Relaxed structures: Ni5Cu2Al7

In Ni5Cu2Al7, every Ni atom was replaced by Co or Pt. Each began in the structure of Ni5Cu2Al7, and the atoms and the lattice relaxed within its symmetry.

Pt5Cu2Al7 (Cmmm), held on the lattice of Ni5Cu2Al7, relaxed in PBEsol (Quantum ESPRESSO):
{"group": "Cmmm", "cell": {"a": 4.062, "b": 28.416, "c": 2.913}, "sites": [["Al", "2c", 0, 0.5, 0.5], ["Al", "4j", 0, 0.0741, 0.5], ["Al", "4j", 0, 0.2115, 0.5], ["Al", "4j", 0, 0.3563, 0.5], ["Cu", "4i", 0, 0.1429, 0], ["Pt", "2a", 0, 0, 0], ["Pt", "4i", 0, 0.2854, 0], ["Pt", "4i", 0, 0.4269, 0]]}
